Relaxed structures: Mn3Fe2Pd2Ni3

The amount of Au in Mn3Fe2Pd2Ni3 was varied, by putting it in place of one Pd atom (next to 8 Fe and 4 Pd) in cells of 40 and 20 atoms. In each cell the atoms and the lattice relaxed.

Mn3Fe2Pd2Ni3 (P4mm), spin-polarized, relaxed in r2SCAN:
{"group": "P4mm", "cell": {"a": 2.784, "c": 16.661}, "sites": [["Fe", "1a", 0, 0, 0.3819], ["Fe", "1a", 0, 0, 0.599], ["Mn", "1a", 0, 0, 0.0071], ["Mn", "1a", 0, 0, 0.194], ["Mn", "1a", 0, 0, 0.8185], ["Ni", "1b", 0.5, 0.5, 0.1009], ["Ni", "1b", 0.5, 0.5, 0.2873], ["Ni", "1b", 0.5, 0.5, 0.9143], ["Pd", "1b", 0.5, 0.5, 0.4903], ["Pd", "1b", 0.5, 0.5, 0.7067]]}

Au substituting for Pd (next to 8 Fe and 4 Pd) in Mn3Fe2Pd2Ni3 (P4mm), 12.5% Au, spin-polarized, relaxed in PBEsol:
{"group": "I4mm", "cell": {"a": 5.427, "c": 33.794}, "sites": [["Au", "2a", 0, 0, 0.495], ["Fe", "8c", 0.2449, 0.2449, 0.9403], ["Fe", "8c", 0.2474, 0.2474, 0.0502], ["Mn", "8c", 0.2481, 0.2481, 0.3471], ["Mn", "8c", 0.249, 0.249, 0.7535], ["Mn", "8c", 0.2498, 0.2498, 0.1592], ["Ni", "2a", 0, 0, 0.207], ["Ni", "2a", 0, 0, 0.2996], ["Ni", "2a", 0, 0, 0.3948], ["Ni", "2a", 0, 0, 0.7064], ["Ni", "2a", 0, 0, 0.8011], ["Ni", "2a", 0, 0, 0.8924], ["Ni", "4b", 0, 0.5, 0.2067], ["Ni", "4b", 0, 0.5, 0.3003], ["Ni", "4b", 0, 0.5, 0.3936], ["Pd", "2a", 0, 0, 0.1041], ["Pd", "2a", 0, 0, 0.6037], ["Pd", "2a", 0, 0, 0.9957], ["Pd", "4b", 0, 0.5, 0.1038], ["Pd", "4b", 0, 0.5, 0.4953]]}

Au substituting for Pd (next to 8 Fe and 4 Pd) in Mn3Fe2Pd2Ni3 (P4mm), 12.5% Au, spin-polarized, relaxed in r2SCAN:
{"group": "I4mm", "cell": {"a": 5.579, "c": 33.418}, "sites": [["Au", "2a", 0, 0, 0.496], ["Fe", "8c", 0.2427, 0.2427, 0.0505], ["Fe", "8c", 0.2476, 0.2476, 0.9399], ["Mn", "8c", 0.2482, 0.2482, 0.6598], ["Mn", "8c", 0.2495, 0.2495, 0.3465], ["Mn", "8c", 0.2496, 0.2496, 0.2536], ["Ni", "2a", 0, 0, 0.2069], ["Ni", "2a", 0, 0, 0.3001], ["Ni", "2a", 0, 0, 0.3932], ["Ni", "2a", 0, 0, 0.7078], ["Ni", "2a", 0, 0, 0.8002], ["Ni", "2a", 0, 0, 0.8922], ["Ni", "4b", 0, 0.5, 0.2074], ["Ni", "4b", 0, 0.5, 0.3002], ["Ni", "4b", 0, 0.5, 0.3929], ["Pd", "2a", 0, 0, 0.1057], ["Pd", "2a", 0, 0, 0.6027], ["Pd", "2a", 0, 0, 0.9946], ["Pd", "4b", 0, 0.5, 0.1041], ["Pd", "4b", 0, 0.5, 0.4952]]}

Au substituting for Pd (next to 8 Fe and 4 Pd) in Mn3Fe2Pd2Ni3 (P4mm), 25% Au, spin-polarized, relaxed in PBEsol:
20
Lattice="-2.7123 2.7123 0 -2.7123 -2.7123 0 2.7123 0 16.9767" pbc="T T T"
Mn -2.712 0 0.117
Mn 0 0 0.117
Ni -1.356 -1.356 1.703
Ni -1.356 1.356 1.702
Mn -2.712 0 3.281
Mn 0 0 3.281
Ni -1.356 -1.356 4.855
Ni -1.356 1.356 4.856
Fe -2.712 0 6.431
Fe 0 0 6.431
Au -1.356 -1.356 8.332
Pd -1.356 1.356 8.333
Fe -2.712 0 10.224
Fe 0 0 10.224
Pd -1.356 -1.356 12.036
Pd -1.356 1.356 12.034
Mn -2.712 0 13.905
Mn 0 0 13.905
Ni -1.356 -1.356 15.512
Ni -1.356 1.356 15.512

Au substituting for Pd (next to 8 Fe and 4 Pd) in Mn3Fe2Pd2Ni3 (P4mm), 25% Au, spin-polarized, relaxed in r2SCAN:
20
Lattice="-2.7839 2.7839 0 -2.7839 -2.7839 0 2.7839 0 16.8411" pbc="T T T"
Mn -2.784 0 0.122
Mn 0 0 0.122
Ni -1.392 -1.392 1.686
Ni -1.392 1.392 1.684
Mn -2.784 0 3.234
Mn 0 0 3.234
Ni -1.392 -1.392 4.776
Ni -1.392 1.392 4.783
Fe -2.784 0 6.365
Fe 0 0 6.365
Au -1.392 -1.392 8.264
Pd -1.392 1.392 8.264
Fe -2.784 0 10.15
Fe 0 0 10.15
Pd -1.392 1.392 11.946
Pd -1.392 -1.392 11.955
Mn -2.784 0 13.82
Mn 0 0 13.82
Ni -1.392 -1.392 15.414
Ni -1.392 1.392 15.416
